Relaxed structures: Be2Si2PAs3

In Be2Si2PAs3, every P atom was replaced by N, Sb or Bi. Each began in the structure of Be2Si2PAs3, and the atoms and the lattice relaxed within its symmetry.

Be2Si2PAs3 (C2), relaxed in HSE06 (VASP):
{"group": "C2", "cell": {"a": 11.738, "b": 5.268, "c": 5.262, "beta": 116.48}, "sites": [["As", "2a", 0, 0.242, 0], ["As", "4c", 0.2499, 0.2583, 0.7688], ["Be", "4c", 0.1219, 0.0005, 0.8639], ["P", "2b", 0, 0.7708, 0.5], ["Si", "4c", 0.1231, 0.5146, 0.3792]]}

Be2Si2PAs3 (C2), relaxed in PBEsol (VASP):
{"group": "C2", "cell": {"a": 11.742, "b": 5.269, "c": 5.261, "beta": 116.46}, "sites": [["As", "2a", 0, 0.2397, 0], ["As", "4c", 0.2499, 0.2584, 0.7715], ["Be", "4c", 0.1216, 0.0002, 0.863], ["P", "2b", 0, 0.7729, 0.5], ["Si", "4c", 0.1231, 0.5149, 0.3793]]}

Be2Si2PAs3 (C2), relaxed in TPSS (VASP):
{"group": "C2", "cell": {"a": 11.816, "b": 5.306, "c": 5.298, "beta": 116.49}, "sites": [["As", "2a", 0, 0.2422, 0], ["As", "4c", 0.2499, 0.2583, 0.7691], ["Be", "4c", 0.1216, 0, 0.8628], ["P", "2b", 0, 0.7705, 0.5], ["Si", "4c", 0.123, 0.5151, 0.3795]]}

Be2Si2NAs3 (C2), relaxed in PBEsol (VASP):
{"group": "C2", "cell": {"a": 10.989, "b": 5.042, "c": 5.009, "beta": 116.71}, "sites": [["As", "2a", 0, 0.2537, 0], ["As", "4c", 0.2487, 0.2604, 0.7781], ["Be", "4c", 0.1046, 0.9594, 0.7996], ["N", "2b", 0, 0.7545, 0.5], ["Si", "4c", 0.1134, 0.5558, 0.4028]]}

Be2Si2SbAs3 (C2), relaxed in PBEsol (VASP):
{"group": "C2", "cell": {"a": 12.124, "b": 5.44, "c": 5.444, "beta": 116.4}, "sites": [["As", "2a", 0, 0.7664, 0], ["As", "4c", 0.2496, 0.2433, 0.2675], ["Be", "4c", 0.1309, 0.9784, 0.3658], ["Sb", "2b", 0, 0.2178, 0.5], ["Si", "4c", 0.1289, 0.5065, 0.891]]}

Be2Si2BiAs3 (C2), relaxed in PBEsol (VASP):
{"group": "C2", "cell": {"a": 12.222, "b": 5.473, "c": 5.493, "beta": 116.4}, "sites": [["As", "2a", 0, 0.7681, 0], ["As", "4c", 0.2498, 0.246, 0.2659], ["Be", "4c", 0.1345, 0.974, 0.3606], ["Bi", "2b", 0, 0.2104, 0.5], ["Si", "4c", 0.1294, 0.5111, 0.8933]]}

Be2Si2BiAs3 (C2), relaxed in r2SCAN (VASP):
{"group": "C2", "cell": {"a": 12.258, "b": 5.494, "c": 5.515, "beta": 116.42}, "sites": [["As", "2a", 0, 0.7646, 0], ["As", "4c", 0.2499, 0.2459, 0.263], ["Be", "4c", 0.1341, 0.9744, 0.3605], ["Bi", "2b", 0, 0.2134, 0.5], ["Si", "4c", 0.1295, 0.511, 0.8935]]}

Be2Si2BiAs3 (C2), relaxed in TPSS (VASP):
{"group": "C2", "cell": {"a": 12.324, "b": 5.519, "c": 5.541, "beta": 116.46}, "sites": [["As", "2a", 0, 0.7664, 0], ["As", "4c", 0.2499, 0.2464, 0.2639], ["Be", "4c", 0.135, 0.9734, 0.3595], ["Bi", "2b", 0, 0.2105, 0.5], ["Si", "4c", 0.1294, 0.5119, 0.8935]]}
